Relaxed structures: PbZn4Te2Se3

In PbZn4Te2Se3, every Pb atom was replaced by Mg or Sn. Each began in the structure of PbZn4Te2Se3, and the atoms and the lattice relaxed within its symmetry.

PbZn4Te2Se3 (Cm), relaxed in r2SCAN (our DFT code):
{"group": "Cm", "cell": {"a": 21.472, "b": 4.224, "c": 6.162, "beta": 101.1}, "sites": [["Pb", "2a", 0.4806, 0.5, 0.0271], ["Se", "2a", 0.0112, 0.5, 0.3394], ["Se", "2a", 0.2013, 0.5, 0.4424], ["Se", "2a", 0.3864, 0.5, 0.5691], ["Te", "2a", 0.1082, 0, 0.8807], ["Te", "2a", 0.3045, 0, 0.0162], ["Zn", "2a", 0.1092, 0.5, 0.6252], ["Zn", "2a", 0.206, 0, 0.2218], ["Zn", "2a", 0.2951, 0.5, 0.7483], ["Zn", "2a", 0.3975, 0, 0.3826]]}

PbZn4Te2Se3 (Cm), relaxed in rev-vdW-DF2 (CP2K):
{"group": "Cm", "cell": {"a": 21.733, "b": 4.282, "c": 6.209, "beta": 101.17}, "sites": [["Pb", "2a", 0.481, 0.5, 0.0231], ["Se", "2a", 0.0108, 0.5, 0.3365], ["Se", "2a", 0.201, 0.5, 0.442], ["Se", "2a", 0.3865, 0.5, 0.5715], ["Te", "2a", 0.1085, 0, 0.8804], ["Te", "2a", 0.3044, 0, 0.0169], ["Zn", "2a", 0.109, 0.5, 0.6251], ["Zn", "2a", 0.2063, 0, 0.2247], ["Zn", "2a", 0.2946, 0.5, 0.749], ["Zn", "2a", 0.3979, 0, 0.3835]]}

MgZn4Te2Se3 (Cm), relaxed in r2SCAN (our DFT code):
{"group": "Cm", "cell": {"a": 21.651, "b": 4.183, "c": 5.905, "beta": 105.63}, "sites": [["Mg", "2a", 0.4918, 0.5, 0.0128], ["Se", "2a", 0.0002, 0.5, 0.2709], ["Se", "2a", 0.2004, 0.5, 0.4427], ["Se", "2a", 0.3969, 0.5, 0.64], ["Te", "2a", 0.1008, 0, 0.8483], ["Te", "2a", 0.3028, 0, 0.0476], ["Zn", "2a", 0.1032, 0.5, 0.5854], ["Zn", "2a", 0.2016, 0, 0.2129], ["Zn", "2a", 0.2981, 0.5, 0.7746], ["Zn", "2a", 0.4041, 0, 0.4176]]}

MgZn4Te2Se3 (Cm), relaxed in PBEsol (our DFT code):
{"group": "Cm", "cell": {"a": 21.51, "b": 4.157, "c": 5.873, "beta": 105.59}, "sites": [["Mg", "2a", 0.4914, 0.5, 0.0123], ["Se", "2a", 0.0006, 0.5, 0.2737], ["Se", "2a", 0.2005, 0.5, 0.442], ["Se", "2a", 0.3962, 0.5, 0.6377], ["Te", "2a", 0.1011, 0, 0.8487], ["Te", "2a", 0.303, 0, 0.0472], ["Zn", "2a", 0.1036, 0.5, 0.5863], ["Zn", "2a", 0.2018, 0, 0.2131], ["Zn", "2a", 0.2978, 0.5, 0.7745], ["Zn", "2a", 0.4041, 0, 0.4172]]}

SnZn4Te2Se3 (Cm), relaxed in PBEsol (our DFT code):
{"group": "Cm", "cell": {"a": 20.781, "b": 4.183, "c": 6.12, "beta": 100.47}, "sites": [["Se", "2a", 0.0154, 0.5, 0.3223], ["Se", "2a", 0.2021, 0.5, 0.4465], ["Se", "2a", 0.3931, 0.5, 0.5693], ["Sn", "2a", 0.474, 0.5, 0.0373], ["Te", "2a", 0.1021, 0, 0.8867], ["Te", "2a", 0.3043, 0, 0.014], ["Zn", "2a", 0.1083, 0.5, 0.6346], ["Zn", "2a", 0.2031, 0, 0.2228], ["Zn", "2a", 0.2983, 0.5, 0.747], ["Zn", "2a", 0.3992, 0, 0.3723]]}

SnZn4Te2Se3 (Cm), relaxed in rev-vdW-DF2 (CP2K):
{"group": "Cm", "cell": {"a": 21.415, "b": 4.262, "c": 6.223, "beta": 100.6}, "sites": [["Se", "2a", 0.0132, 0.5, 0.327], ["Se", "2a", 0.2019, 0.5, 0.4453], ["Se", "2a", 0.3907, 0.5, 0.5714], ["Sn", "2a", 0.4781, 0.5, 0.0327], ["Te", "2a", 0.1044, 0, 0.8839], ["Te", "2a", 0.304, 0, 0.0154], ["Zn", "2a", 0.1085, 0.5, 0.6282], ["Zn", "2a", 0.2042, 0, 0.223], ["Zn", "2a", 0.2972, 0.5, 0.7484], ["Zn", "2a", 0.398, 0, 0.3774]]}
